Relaxed structures: SrTa4O11

In SrTa4O11, one Ta atom in 8 (site 1 of 2) was replaced by Cr or Cu. All runs used one cell of 32 atoms, in which the atoms and the lattice relaxed.

Cr substituting for Ta (site 1 of 2) in SrTa4O11 (P6322), 1 in 8, spin-polarized, relaxed in HSE06:
{"group": "P312", "cell": {"a": 6.222, "c": 12.145}, "sites": [["Cr", "1d", "1/3", "2/3", 0.5], ["O", "2h", "1/3", "2/3", 0.2151], ["O", "2i", "2/3", "1/3", 0.2914], ["O", "6l", 0.0778, 0.447, 0.4096], ["O", "6l", 0.2479, 0.0005, 0.7445], ["O", "6l", 0.4329, 0.0625, 0.0976], ["Sr", "1c", "1/3", "2/3", 0], ["Sr", "1f", "2/3", "1/3", 0.5], ["Ta", "1e", "2/3", "1/3", 0], ["Ta", "6l", 0.0025, 0.3608, 0.2546]]}

Cr substituting for Ta (site 1 of 2) in SrTa4O11 (P6322), 1 in 8, spin-polarized, relaxed in PBEsol:
{"group": "P312", "cell": {"a": 6.213, "c": 12.184}, "sites": [["Cr", "1d", "1/3", "2/3", 0.5], ["O", "2h", "1/3", "2/3", 0.2137], ["O", "2i", "2/3", "1/3", 0.2925], ["O", "6l", 0.0773, 0.4459, 0.4092], ["O", "6l", 0.2496, 0.0004, 0.7446], ["O", "6l", 0.4322, 0.062, 0.0973], ["Sr", "1c", "1/3", "2/3", 0], ["Sr", "1f", "2/3", "1/3", 0.5], ["Ta", "1e", "2/3", "1/3", 0], ["Ta", "6l", 0.0023, 0.3632, 0.2544]]}

Cr substituting for Ta (site 1 of 2) in SrTa4O11 (P6322), 1 in 8, spin-polarized, relaxed in r2SCAN:
{"group": "P312", "cell": {"a": 6.235, "c": 12.184}, "sites": [["Cr", "1d", "1/3", "2/3", 0.5], ["O", "2h", "1/3", "2/3", 0.215], ["O", "2i", "2/3", "1/3", 0.2911], ["O", "6l", 0.0769, 0.4451, 0.4091], ["O", "6l", 0.2476, 0.0004, 0.7448], ["O", "6l", 0.4327, 0.0627, 0.0975], ["Sr", "1c", "1/3", "2/3", 0], ["Sr", "1f", "2/3", "1/3", 0.5], ["Ta", "1e", "2/3", "1/3", 0], ["Ta", "6l", 0.0024, 0.3608, 0.2544]]}

Cr substituting for Ta (site 1 of 2) in SrTa4O11 (P6322), 1 in 8, spin-polarized, relaxed in r2SCAN+rVV10:
{"group": "P312", "cell": {"a": 6.217, "c": 12.168}, "sites": [["Cr", "1d", "1/3", "2/3", 0.5], ["O", "2h", "1/3", "2/3", 0.2144], ["O", "2i", "2/3", "1/3", 0.2915], ["O", "6l", 0.0769, 0.444, 0.4093], ["O", "6l", 0.2488, 0.0005, 0.7447], ["O", "6l", 0.4312, 0.0625, 0.0972], ["Sr", "1c", "1/3", "2/3", 0], ["Sr", "1f", "2/3", "1/3", 0.5], ["Ta", "1e", "2/3", "1/3", 0], ["Ta", "6l", 0.0023, 0.3616, 0.2544]]}

Cu substituting for Ta (site 1 of 2) in SrTa4O11 (P6322), 1 in 8, relaxed in HSE06:
{"group": "P312", "cell": {"a": 6.216, "c": 12.161}, "sites": [["Cu", "1d", "1/3", "2/3", 0.5], ["O", "2h", "1/3", "2/3", 0.2156], ["O", "2i", "2/3", "1/3", 0.2936], ["O", "6l", 0.0766, 0.4375, 0.4095], ["O", "6l", 0.2487, 0.0021, 0.7478], ["O", "6l", 0.4338, 0.0617, 0.0975], ["Sr", "1c", "1/3", "2/3", 0], ["Sr", "1f", "2/3", "1/3", 0.5], ["Ta", "1e", "2/3", "1/3", 0], ["Ta", "6l", 0.0032, 0.3603, 0.2543]]}

Cu substituting for Ta (site 1 of 2) in SrTa4O11 (P6322), 1 in 8, relaxed in PBEsol:
{"group": "P312", "cell": {"a": 6.213, "c": 12.193}, "sites": [["Cu", "1d", "1/3", "2/3", 0.5], ["O", "2h", "1/3", "2/3", 0.2144], ["O", "2i", "2/3", "1/3", 0.2939], ["O", "6l", 0.0738, 0.4367, 0.4084], ["O", "6l", 0.2497, 0.0023, 0.7484], ["O", "6l", 0.4338, 0.0609, 0.097], ["Sr", "1c", "1/3", "2/3", 0], ["Sr", "1f", "2/3", "1/3", 0.5], ["Ta", "1e", "2/3", "1/3", 0], ["Ta", "6l", 0.0033, 0.3624, 0.2545]]}

Cu substituting for Ta (site 1 of 2) in SrTa4O11 (P6322), 1 in 8, relaxed in r2SCAN:
{"group": "P312", "cell": {"a": 6.232, "c": 12.189}, "sites": [["Cu", "1d", "1/3", "2/3", 0.5], ["O", "2h", "1/3", "2/3", 0.2155], ["O", "2i", "2/3", "1/3", 0.2929], ["O", "6l", 0.0749, 0.4366, 0.4087], ["O", "6l", 0.248, 0.0022, 0.7482], ["O", "6l", 0.4338, 0.0617, 0.0972], ["Sr", "1c", "1/3", "2/3", 0], ["Sr", "1f", "2/3", "1/3", 0.5], ["Ta", "1e", "2/3", "1/3", 0], ["Ta", "6l", 0.0035, 0.3601, 0.2544]]}

Cu substituting for Ta (site 1 of 2) in SrTa4O11 (P6322), 1 in 8, relaxed in r2SCAN+rVV10:
{"group": "P312", "cell": {"a": 6.213, "c": 12.165}, "sites": [["Cu", "1d", "1/3", "2/3", 0.5], ["O", "2h", "1/3", "2/3", 0.2151], ["O", "2i", "2/3", "1/3", 0.2935], ["O", "6l", 0.0754, 0.4357, 0.4092], ["O", "6l", 0.2494, 0.0023, 0.748], ["O", "6l", 0.4322, 0.0614, 0.097], ["Sr", "1c", "1/3", "2/3", 0], ["Sr", "1f", "2/3", "1/3", 0.5], ["Ta", "1e", "2/3", "1/3", 0], ["Ta", "6l", 0.0033, 0.3611, 0.2546]]}
